Relaxed structures: HfZn2

In HfZn2, one Hf atom in 8 was replaced by Zr, Nb or W. All runs used one cell of 24 atoms, in which the atoms and the lattice relaxed.

Nb substituting for Hf in HfZn2 (Fd-3m), 1 in 8, relaxed in r2SCAN:
{"group": "P-43m", "cell": {"a": 7.257}, "sites": [["Hf", "3c", 0, 0.5, 0.5], ["Hf", "4e", 0.2456, 0.2456, 0.2456], ["Nb", "1a", 0, 0, 0], ["Zn", "4e", 0.3751, 0.3751, 0.6249], ["Zn", "12i", 0.1245, 0.1245, 0.6266]]}
